Computed properties of Zn3SnS2Se2 (Cmmm)

This crystal was built from Pb3SnS2Se2 (Cmmm; itself made from PbSe by substitution) by replacing Pb by Zn.

How was it computed?
We optimised the atoms and lattice with plane-wave r2SCAN in our DFT code, keeping the symmetry. For comparison we relaxed it with PBEsol (our DFT code) and the machine-learned potential PET-MAD-S 1.6.

Computing times, on virtual CPUs of a shared AMD EPYC server
Method | k-points | One run
r2SCAN (our DFT code) | 5×5×9 | 36 s on 1 CPU
PBEsol (our DFT code) | 5×5×9 | 34 s on 1 CPU
r2SCAN+SOC (our DFT code) | 5×5×9 | 58 s on 2 CPUs
mTASK (VASP) | 5×5×9 | not given
HSE06 (our DFT code) | 5×5×9 | 40 s on 6 CPUs
PET-MAD-S 1.6 | n/a | under 1 s on 1 CPU
One run is the wall time to compute the 8-atom cell from scratch, at fixed geometry with those k-points, plus any analysis of its bands, orbitals and charges, which differs between methods.

A machine-learned potential finds that this structure, once disturbed, distorts and gains at least 153 meV per atom. The formation energy's elemental references include the S8 molecule. The density of states is a broadened average over interpolated bands, and can be 20% or more from the value at the Fermi level itself.

Where are the atoms?
The crystal is orthorhombic (Cmmm). Its primitive cell in extended XYZ format, in Å:
8
Lattice="3.8395 -5.2873 0 3.8395 5.2873 0 0 0 3.8328" pbc="T T T"
S 3.84 2.54 1.916
S 3.84 -2.54 1.916
Se 2.08 0 0
Se 5.599 0 0
Sn 0 0 1.916
Zn 1.92 -2.644 0
Zn 3.84 0 1.916
Zn 1.92 2.644 0

What does the calculation predict?
Property | r2SCAN | PBEsol | PET-MAD-S 1.6
Formation energy (eV/atom) | −0.493 | −0.427 | −0.507
Volume per atom (Å³) | 19.45 | 18.90 | 19.48
Bulk modulus (GPa) | n/a | 79 | n/a
Density of states at E_F (states/eV per atom) | 0.15 | 0.16 | n/a
Shear modulus (GPa) | n/a | 36 | n/a
Debye temperature from elasticity (K) | n/a | 308 | n/a
Highest phonon at Γ (cm⁻¹) | 248 | 242 | 255

It has no band gap in r2SCAN. It has none in HSE06 either.

What is known of its stability?
At 0 K, r2SCAN finds it unstable, with imaginary vibration at the zone centre (down to 102i cm⁻¹).